Ni5Au4 (I4/mmm)

This crystal was derived from Ni5Cu4 (I4/mmm) by replacing Cu by Au.

PBEsol: plane-wave DFT (VASP), gave the structure
MACE-MPA-0: machine-learned potential, relaxed for itself
r2SCAN: meta-GGA DFT (VASP), at the PBEsol geometry

Computing times, on virtual CPUs of a shared Intel Xeon server
Method | k-points | One run
PBEsol (VASP) | 9×9×9 | not given
r2SCAN (VASP) | 9×9×9 | not given
MACE-MPA-0 | n/a | under 1 s on 1 CPU
PBEsol+DMFT (w2dynamics) | 10×10×10 | 15 min on 8 CPUs
One run is the wall time to compute the 9-atom cell from scratch, at fixed geometry with those k-points, plus any analysis of its bands, orbitals and charges, which differs between methods. DMFT's k-points and times are for primitive cells, which can have fewer atoms, and one run covers its bands and all the iterations of its loop.

The density of states is a broadened average over interpolated bands, and can be 20% or more from the value at the Fermi level itself. Bulk Ni5Au4 was computed with parallel spins. At its relaxed geometry under PBEsol, one antiparallel start ends within 15 meV per magnetic atom, so the true order is left open.

Formation energy (eV/atom): PBEsol gives 0.084, MACE-MPA-0 gives 0.104
Spin moment per atom (μB): PBEsol gives 0.21, r2SCAN gives 0.33
Volume per atom (Å³): PBEsol gives 13.36, MACE-MPA-0 gives 14.13
Bulk modulus (GPa): MACE-MPA-0 gives 152
Density of states within 0.4 eV of E_F (states/eV per atom): PBEsol gives 1.52, r2SCAN gives 1.05

It has no band gap in PBEsol, and the states at the Fermi level are mainly Ni d. Dynamical mean-field theory (PBEsol+DMFT in w2dynamics; U = 8.5 eV and J = 0.93 eV on Ni d) describes the paramagnet at 600 K. Such results depend on U and J. The paramagnet is a Fermi liquid. It has a mass enhancement of 2.7 and no large unscreened d moment.

A sample of this composition has been made, with a cell that fits Fm-3m (Swiatkowska-Warkocka et al., 2015).

At 0 K, MACE-MPA-0 finds no imaginary vibration in a supercell of 72 atoms. In PBEsol it is unstable against its elements.

The crystal is tetragonal, I4/mmm (No. 139), with a = 7.954 Å, c = 3.803 Å. Its sites are Ni 2a (0, 0, 0), 8h (0.342, 0.342, 0); Au 8i (0, 0.317, 0).